MgAgGaSe3 (Cm)

The starting structure is a calculated one, made by putting other elements into a structure from the Materials Project or the Crystallography Open Database and relaxing it with the learned potential PET-OMat.

Method
r2SCAN: meta-GGA DFT (VASP), gave the structure
HSE06: hybrid DFT (VASP), at the r2SCAN geometry
PBEsol: plane-wave DFT (GPAW), relaxed for itself

Computing times, on virtual CPUs of a shared Intel Xeon server
Method | k-points | One run
r2SCAN (VASP) | 6×5×6 | not given
r2SCAN (GPAW) | 6×5×6 | 3.1 min on 6 CPUs
PBEsol (GPAW) | 6×5×6 | 2.4 min on 2 CPUs
rSCAN (GPAW) | 6×5×6 | 9.6 min on 2 CPUs
mBEEF (VASP) | 6×5×6 | not given
r2SCAN0 (VASP) | 4×3×4 | not given
HSE06 (VASP) | 4×3×4 | not given
One run is the wall time to compute the 6-atom cell from scratch, at fixed geometry with those k-points, plus any analysis of its bands, orbitals and charges, which differs between methods. Semilocal runs correct the energies, forces and stresses of HSE06 (VASP) for a coarse k-mesh, and a single run's time leaves them out.

The HSE06 k-mesh is coarse, which can put its gap about 0.05 eV off.

Structure
The crystal is monoclinic (Cm). Its primitive cell in POSCAR format:
MgAgGaSe3
1.0
0 4.0761 0
-2.5671 0 5.4497
6.8769 -2.038 -0.0495
Mg Ga Se Ag
1 1 3 1
Direct
0.6712 0.6747 0.3424
0.3394 0.322 0.6788
0.8317 0.5538 0.6634
0.5005 0.2741 0.0009
0.1805 0.9366 0.361
0.999 0.9929 0.998

Mg has 4 Se at 2.54 to 2.61 Å; Ga has 4 Se at 2.35 to 2.50 Å; Ag has 4 Se at 2.64 to 2.66 Å.

Properties
Property | r2SCAN | HSE06 | PBEsol
Band gap (eV) | 0.72 | 1.29 | 0.18
Formation energy (eV/atom) | −0.823 | n/a | −0.653
Volume per atom (Å³) | 25.37 | n/a | 25.09
Bulk modulus (GPa) | 54 | n/a | 55
Harmonic-mean electron mass (m_e) | 0.143 | 0.156 | n/a
Harmonic-mean hole mass (m_e) | 0.86 | 0.81 | n/a

In r2SCAN the gap is indirect; the valence edge is mainly Se p and Ag d; the conduction edge is mainly Ga s and Se s. r2SCAN0 typically makes a semiconductor's gap 0.7 eV too wide. The hybrid r2SCAN0 in the program VASP disagrees on the band gap, giving 2.19 eV.

Stability
At 0 K, PBEsol finds no imaginary vibration at the zone centre.